Relaxed structures: Th3As4

In Th3As4, one As atom in 16 was replaced by Ge or Sn. All runs used one cell of 28 atoms, in which the atoms and the lattice relaxed.

Th3As4 (I-43d), relaxed in r2SCAN (VASP):
{"group": "I-43d", "cell": {"a": 8.905}, "sites": [["As", "16c", 0.0776, 0.0776, 0.0776], ["Th", "12a", 0, 0.25, 0.375]]}

Th3As4 (I-43d), relaxed in PBEsol (VASP):
{"group": "I-43d", "cell": {"a": 8.793}, "sites": [["As", "16c", 0.0791, 0.0791, 0.0791], ["Th", "12a", 0, 0.25, 0.375]]}

Th3As4 (I-43d), relaxed in LAK (VASP):
{"group": "I-43d", "cell": {"a": 9.007}, "sites": [["As", "16c", 0.0769, 0.0769, 0.0769], ["Th", "12a", 0, 0.25, 0.375]]}

Ge substituting for As in Th3As4 (I-43d), 1 in 16, relaxed in r2SCAN (VASP):
{"group": "R3", "cell": {"a": 12.579, "c": 15.463}, "sites": [["As", "3a", 0, 0, 0.1719], ["As", "3a", 0, 0, 0.4213], ["As", "3a", 0, 0, 0.9237], ["As", "9b", 0.051, 0.4484, 0.0254], ["As", "9b", 0.0516, 0.6048, 0.7748], ["As", "9b", 0.0516, 0.449, 0.5262], ["As", "9b", 0.0564, 0.6042, 0.2777], ["Ge", "3a", 0, 0, 0.6697], ["Th", "9b", 0.1652, 0.4579, 0.7084], ["Th", "9b", 0.1665, 0.4572, 0.207], ["Th", "9b", 0.1671, 0.7079, 0.9582], ["Th", "9b", 0.1677, 0.7093, 0.4601]]}

Ge substituting for As in Th3As4 (I-43d), 1 in 16, relaxed in PBEsol (VASP):
{"group": "R3", "cell": {"a": 12.416, "c": 15.265}, "sites": [["As", "3a", 0, 0, 0.1701], ["As", "3a", 0, 0, 0.4203], ["As", "3a", 0, 0, 0.9225], ["As", "9b", 0.0517, 0.4474, 0.0257], ["As", "9b", 0.0524, 0.4481, 0.5268], ["As", "9b", 0.0528, 0.6073, 0.7753], ["As", "9b", 0.0581, 0.6066, 0.2785], ["Ge", "3a", 0, 0, 0.6681], ["Th", "9b", 0.1649, 0.4577, 0.7083], ["Th", "9b", 0.1656, 0.4564, 0.2063], ["Th", "9b", 0.1672, 0.7079, 0.9582], ["Th", "9b", 0.1679, 0.7096, 0.4608]]}

Ge substituting for As in Th3As4 (I-43d), 1 in 16, relaxed in LAK (VASP):
{"group": "R3", "cell": {"a": 12.719, "c": 15.641}, "sites": [["As", "3a", 0, 0, 0.1726], ["As", "3a", 0, 0, 0.4215], ["As", "3a", 0, 0, 0.9243], ["As", "9b", 0.0507, 0.4487, 0.0252], ["As", "9b", 0.0512, 0.6037, 0.7746], ["As", "9b", 0.0512, 0.4494, 0.5261], ["As", "9b", 0.056, 0.6033, 0.2775], ["Ge", "3a", 0, 0, 0.6698], ["Th", "9b", 0.1653, 0.4578, 0.7084], ["Th", "9b", 0.1669, 0.4575, 0.2072], ["Th", "9b", 0.1672, 0.708, 0.9583], ["Th", "9b", 0.1678, 0.7094, 0.4599]]}

Sn substituting for As in Th3As4 (I-43d), 1 in 16, relaxed in r2SCAN (VASP):
{"group": "R3", "cell": {"a": 12.598, "c": 15.579}, "sites": [["As", "3a", 0, 0, 0.1722], ["As", "3a", 0, 0, 0.4207], ["As", "3a", 0, 0, 0.9245], ["As", "9b", 0.0499, 0.4475, 0.0243], ["As", "9b", 0.0516, 0.4499, 0.5263], ["As", "9b", 0.0532, 0.6048, 0.7742], ["As", "9b", 0.0589, 0.6058, 0.2792], ["Sn", "3a", 0, 0, 0.6691], ["Th", "9b", 0.1635, 0.4525, 0.2033], ["Th", "9b", 0.1637, 0.7108, 0.4642], ["Th", "9b", 0.1659, 0.4572, 0.7082], ["Th", "9b", 0.1673, 0.7075, 0.9582]]}

Sn substituting for As in Th3As4 (I-43d), 1 in 16, relaxed in PBEsol (VASP):
{"group": "R3", "cell": {"a": 12.431, "c": 15.373}, "sites": [["As", "3a", 0, 0, 0.1701], ["As", "3a", 0, 0, 0.4197], ["As", "3a", 0, 0, 0.9228], ["As", "9b", 0.0499, 0.4459, 0.0241], ["As", "9b", 0.0531, 0.4498, 0.5269], ["As", "9b", 0.0547, 0.6076, 0.7745], ["As", "9b", 0.0579, 0.7869, 0.6138], ["Sn", "3a", 0, 0, 0.668], ["Th", "9b", 0.1624, 0.4516, 0.202], ["Th", "9b", 0.1638, 0.7117, 0.4656], ["Th", "9b", 0.1654, 0.4572, 0.7083], ["Th", "9b", 0.1669, 0.7071, 0.9579]]}

Sn substituting for As in Th3As4 (I-43d), 1 in 16, relaxed in LAK (VASP):
{"group": "R3", "cell": {"a": 12.744, "c": 15.769}, "sites": [["As", "3a", 0, 0, 0.173], ["As", "3a", 0, 0, 0.4212], ["As", "3a", 0, 0, 0.9254], ["As", "9b", 0.0495, 0.4479, 0.024], ["As", "9b", 0.051, 0.4502, 0.526], ["As", "9b", 0.0528, 0.6037, 0.7739], ["As", "9b", 0.0581, 0.6047, 0.2789], ["Sn", "3a", 0, 0, 0.6696], ["Th", "9b", 0.1633, 0.7108, 0.4644], ["Th", "9b", 0.1636, 0.4524, 0.2032], ["Th", "9b", 0.1661, 0.4573, 0.7082], ["Th", "9b", 0.1677, 0.7076, 0.9583]]}
